Cubic LiScPdSn from first principles

LiScPdSn was derived from LiScPdSi (F-43m) by replacing Si by Sn.

How was it computed?
We optimised the atoms and lattice with plane-wave r2SCAN in VASP, keeping the symmetry. For comparison we relaxed it with the hybrid HSE06 (VASP).

Computing times, on virtual CPUs of a shared Intel Xeon server
Method | k-points | One run
r2SCAN (VASP) | 8×8×8 | not given
MS2 (GPAW) | 8×8×8 | 72 s on 2 CPUs
M06-SX (VASP) | 4×4×4 | not given
HSE06 (VASP) | 4×4×4 | not given
One run is the wall time to compute the 4-atom cell from scratch, at fixed geometry with those k-points, plus any analysis of its bands, orbitals and charges, which differs between methods. Semilocal runs correct the energies, forces and stresses of M06-SX (VASP) and HSE06 (VASP) for a coarse k-mesh, and a single run's time leaves them out.

A mobility here is the drift mobility that phonons alone allow, with no impurities, defects or alloy disorder; a Hall mobility can be 0.6 to 2 times that. It is from the Boltzmann equation at the r2SCAN geometry, with bands fitted to a separate HSE06 run and spin–orbit coupling added. The phonons and couplings are PBEsol's, as the program for them takes no meta-GGA. The phonons are adjusted to match the speeds of sound and zone-centre vibrations of r2SCAN (VASP), and PBEsol's permittivity is lowered by a rule tuned to measured ones. In tests with r2SCAN the mobility was 0.7 to 1.2 times the highest measured one for the purest crystals (Si, Ge, GaAs and InP). Across 33 crystals this ratio was typically 1.3, as it was with PBEsol, and between 0.8 and 5 in four cases out of five. A change of under about 10% can be numerical. The HSE06 k-mesh is coarse, which can put its gap about 0.05 eV off.

Where are the atoms?
The crystal is cubic (F-43m). Its primitive cell in POSCAR format:
LiScPdSn
1.0
0 3.2479 3.2479
3.2479 0 3.2479
3.2479 3.2479 0
Li Sn Sc Pd
1 1 1 1
Direct
0 0 0
0.25 0.25 0.25
0.75 0.75 0.75
0.5 0.5 0.5

What does the calculation predict?
Band gap (eV): r2SCAN gives 0.51, HSE06 gives 0.62
Formation energy (eV/atom): r2SCAN gives −0.850, HSE06 gives −0.932
Volume per atom (Å³): r2SCAN gives 17.13, HSE06 gives 17.07
Hole mobility at 300 K (mean over directions), in cm²/(V s): r2SCAN gives 311

In r2SCAN the gap is indirect; the valence edge is mainly Sc d; the conduction edge is mainly Sc d and Pd d.

What is known of its stability?
At 0 K, r2SCAN finds no imaginary vibration at the zone centre.